Computed properties of Co4PtNi3 (C2/m)

The starting structure is a calculated one from the Alexandria database (agm003561465).

Method
Quantum ESPRESSO relaxed the cell in PBEsol, with GBRV 1.5 ultrasoft PBEsol pseudopotentials, cutoffs of 45 Ry for the orbitals and 360 Ry for the density, and Gaussian smearing of 0.1 eV. That geometry also served for r2SCAN (VASP) and mBEEF (VASP). A copy was also relaxed with the machine-learned potential MACE-MPA-0.

Computing times, on virtual CPUs of a shared Intel Xeon server
Method | k-points | One run
PBEsol (Quantum ESPRESSO) | 13×8×13 | 12 min on 16 CPUs
r2SCAN (VASP) | 13×8×13 | not given
mBEEF (VASP) | 13×8×13 | not given
MACE-MPA-0 | n/a | under 1 s on 1 CPU
PBEsol+DMFT (w2dynamics) | 14×8×14 | not given
One run is the wall time to compute the 8-atom cell from scratch, at fixed geometry with those k-points, plus any analysis of its bands, orbitals and charges, which differs between methods. DMFT's k-points and times are for primitive cells, which can have fewer atoms, and one run covers its bands and all the iterations of its loop.

mBEEF is a meta-GGA that was fitted to molecules, solids and adsorption together. The density of states is a broadened average over interpolated bands, and can be 20% or more from the value at the Fermi level itself. The spins were started parallel, and another order may lie lower.

Structure
data_Co4PtNi3
_symmetry_space_group_name_H-M 'C2/m'
_symmetry_Int_Tables_number 12
_cell_length_a 16.865
_cell_length_b 2.537
_cell_length_c 4.303
_cell_angle_alpha 90
_cell_angle_beta 104.78
_cell_angle_gamma 90
loop_
_atom_site_label
_atom_site_fract_x
_atom_site_fract_y
_atom_site_fract_z
Co1 0.1294 0 0.7985
Co2 0.6286 0 0.2855
Ni1 0 0 0
Ni2 0.2507 0 0.2521
Pt1 0 0.5 0.5

Stability
At 0 K, MACE-MPA-0 finds no imaginary vibration in a supercell of 64 atoms.

Properties
Property | Method and value
Formation energy (eV/atom) | PBEsol gives 0.016, MACE-MPA-0 gives 0.013
Spin moment per atom (μB) | PBEsol gives 1.16, r2SCAN gives 1.25, mBEEF gives 1.25
Volume per atom (Å³) | PBEsol gives 11.13, MACE-MPA-0 gives 11.72
Bulk modulus (GPa) | MACE-MPA-0 gives 208
Density of states at E_F (states/eV per atom) | PBEsol gives 1.15, r2SCAN gives 1.05, mBEEF gives 1.01

It has no band gap in PBEsol, and the states at the Fermi level are mainly Co d and Ni d. Dynamical mean-field theory (PBEsol+DMFT in w2dynamics; U = 7.3 eV and J = 0.88 eV on Co d; U = 8.5 eV and J = 0.93 eV on Ni d) describes the paramagnet at 600 K. Such results depend on U and J. The paramagnet is a metal whose quasiparticles are damped, so its mass enhancement is rough. It has a mass enhancement of 2.4 and unscreened d moments of up to 1.0 μB.